Relaxed structures: AgCo2GaF8

In AgCo2GaF8, one Ag atom in 4 was replaced by Zn, Cd or Pb. All runs used one cell of 48 atoms, in which the atoms and the lattice relaxed.

AgCo2GaF8 (Cmmm), spin-polarized, not the ground state, relaxed in r2SCAN+rVV10:
{"group": "Cmmm", "cell": {"a": 6.625, "b": 6.805, "c": 6.57}, "sites": [["Ag", "2a", 0, 0, 0], ["Co", "4l", 0, 0.5, 0.2498], ["F", "4i", 0, 0.3256, 0], ["F", "4j", 0, 0.2859, 0.5], ["F", "8o", 0.2042, 0, 0.3019], ["Ga", "2d", 0, 0, 0.5]]}

Zn substituting for Ag in AgCo2GaF8 (Cmmm), 1 in 4, spin-polarized, not the ground state, relaxed in r2SCAN:
{"group": "Fmmm", "cell": {"a": 13.032, "b": 13.386, "c": 13.543}, "sites": [["Ag", "4b", 0, 0, 0.5], ["Ag", "8c", 0, 0.25, 0.25], ["Co", "16n", 0.1259, 0, 0.2451], ["Co", "16o", 0.1262, 0.2491, 0.5], ["F", "8i", 0, 0, 0.1432], ["F", "8i", 0, 0, 0.3291], ["F", "16j", 0.25, 0.25, 0.105], ["F", "16m", 0, 0.2449, 0.413], ["F", "16n", 0.2451, 0, 0.1412], ["F", "16o", 0.13, 0.0941, 0], ["F", "16o", 0.1574, 0.1002, 0.5], ["F", "32p", 0.1511, 0.1483, 0.2484], ["Ga", "8f", 0.25, 0.25, 0.25], ["Ga", "8g", 0.2433, 0, 0], ["Zn", "4a", 0, 0, 0]]}

Zn substituting for Ag in AgCo2GaF8 (Cmmm), 1 in 4, spin-polarized, not the ground state, relaxed in r2SCAN+rVV10:
{"group": "Fmmm", "cell": {"a": 12.999, "b": 13.325, "c": 13.464}, "sites": [["Ag", "4b", 0, 0, 0.5], ["Ag", "8c", 0, 0.25, 0.25], ["Co", "16n", 0.1259, 0, 0.2455], ["Co", "16o", 0.1262, 0.2492, 0.5], ["F", "8i", 0, 0, 0.1437], ["F", "8i", 0, 0, 0.3299], ["F", "16j", 0.25, 0.25, 0.1048], ["F", "16m", 0, 0.2448, 0.4129], ["F", "16n", 0.2455, 0, 0.1416], ["F", "16o", 0.1299, 0.0942, 0], ["F", "16o", 0.1572, 0.1004, 0.5], ["F", "32p", 0.1509, 0.1482, 0.2484], ["Ga", "8f", 0.25, 0.25, 0.25], ["Ga", "8g", 0.2434, 0, 0], ["Zn", "4a", 0, 0, 0]]}

Cd substituting for Ag in AgCo2GaF8 (Cmmm), 1 in 4, spin-polarized, not the ground state, relaxed in r2SCAN:
{"group": "Fmmm", "cell": {"a": 13.154, "b": 13.386, "c": 13.62}, "sites": [["Ag", "4b", 0, 0, 0.5], ["Ag", "8c", 0, 0.25, 0.25], ["Cd", "4a", 0, 0, 0], ["Co", "16n", 0.1268, 0, 0.2497], ["Co", "16o", 0.1263, 0.2497, 0.5], ["F", "8i", 0, 0, 0.1558], ["F", "8i", 0, 0, 0.3337], ["F", "16j", 0.25, 0.25, 0.1058], ["F", "16m", 0, 0.2427, 0.0866], ["F", "16n", 0.2481, 0, 0.1415], ["F", "16o", 0.1423, 0.0964, 0], ["F", "16o", 0.1524, 0.1009, 0.5], ["F", "32p", 0.1513, 0.1485, 0.2495], ["Ga", "8f", 0.25, 0.25, 0.25], ["Ga", "8g", 0.2499, 0, 0.5]]}

Cd substituting for Ag in AgCo2GaF8 (Cmmm), 1 in 4, spin-polarized, not the ground state, relaxed in r2SCAN+rVV10:
{"group": "Fmmm", "cell": {"a": 13.12, "b": 13.325, "c": 13.539}, "sites": [["Ag", "4b", 0, 0, 0.5], ["Ag", "8c", 0, 0.25, 0.25], ["Cd", "4a", 0, 0, 0], ["Co", "16n", 0.1268, 0, 0.2498], ["Co", "16o", 0.1263, 0.2498, 0.5], ["F", "8i", 0, 0, 0.1561], ["F", "8i", 0, 0, 0.3341], ["F", "16j", 0.25, 0.25, 0.1055], ["F", "16m", 0, 0.2415, 0.0868], ["F", "16n", 0.2482, 0, 0.1419], ["F", "16o", 0.1424, 0.0965, 0], ["F", "16o", 0.152, 0.1011, 0.5], ["F", "32p", 0.1511, 0.1485, 0.2495], ["Ga", "8f", 0.25, 0.25, 0.25], ["Ga", "8g", 0.2497, 0, 0.5]]}

Pb substituting for Ag in AgCo2GaF8 (Cmmm), 1 in 4, spin-polarized, not the ground state, relaxed in r2SCAN:
{"group": "Fmmm", "cell": {"a": 13.303, "b": 13.368, "c": 13.737}, "sites": [["Ag", "4b", 0, 0, 0.5], ["Ag", "8c", 0, 0.25, 0.25], ["Co", "16n", 0.1267, 0, 0.2551], ["Co", "16o", 0.1264, 0.2488, 0], ["F", "8i", 0, 0, 0.1683], ["F", "8i", 0, 0, 0.3393], ["F", "16j", 0.25, 0.25, 0.1071], ["F", "16m", 0, 0.2341, 0.0861], ["F", "16n", 0.2477, 0, 0.3593], ["F", "16o", 0.148, 0.1028, 0.5], ["F", "16o", 0.154, 0.0987, 0], ["F", "32p", 0.1515, 0.1487, 0.2503], ["Ga", "8f", 0.25, 0.25, 0.25], ["Ga", "8g", 0.2426, 0, 0.5], ["Pb", "4a", 0, 0, 0]]}

Pb substituting for Ag in AgCo2GaF8 (Cmmm), 1 in 4, spin-polarized, not the ground state, relaxed in PBEsol:
{"group": "Fmmm", "cell": {"a": 13.215, "b": 13.395, "c": 13.704}, "sites": [["Ag", "4b", 0, 0, 0.5], ["Ag", "8c", 0, 0.25, 0.25], ["Co", "16n", 0.1263, 0, 0.2554], ["Co", "16o", 0.1263, 0.2488, 0], ["F", "8i", 0, 0, 0.1687], ["F", "8i", 0, 0, 0.3398], ["F", "16j", 0.25, 0.25, 0.1065], ["F", "16m", 0, 0.2341, 0.0862], ["F", "16n", 0.247, 0, 0.3583], ["F", "16o", 0.1463, 0.1036, 0.5], ["F", "16o", 0.1533, 0.0991, 0], ["F", "32p", 0.1501, 0.1482, 0.2503], ["Ga", "8f", 0.25, 0.25, 0.25], ["Ga", "8g", 0.2419, 0, 0.5], ["Pb", "4a", 0, 0, 0]]}

Pb substituting for Ag in AgCo2GaF8 (Cmmm), 1 in 4, spin-polarized, not the ground state, relaxed in r2SCAN+rVV10:
{"group": "Fmmm", "cell": {"a": 13.268, "b": 13.31, "c": 13.651}, "sites": [["Ag", "4b", 0, 0, 0.5], ["Ag", "8c", 0, 0.25, 0.25], ["Co", "16n", 0.1268, 0, 0.2549], ["Co", "16o", 0.1263, 0.2486, 0], ["F", "8i", 0, 0, 0.1684], ["F", "8i", 0, 0, 0.3395], ["F", "16j", 0.25, 0.25, 0.1067], ["F", "16m", 0, 0.2327, 0.0863], ["F", "16n", 0.2481, 0, 0.3587], ["F", "16o", 0.1477, 0.103, 0.5], ["F", "16o", 0.1541, 0.0987, 0], ["F", "32p", 0.1512, 0.1487, 0.2503], ["Ga", "8f", 0.25, 0.25, 0.25], ["Ga", "8g", 0.2425, 0, 0.5], ["Pb", "4a", 0, 0, 0]]}
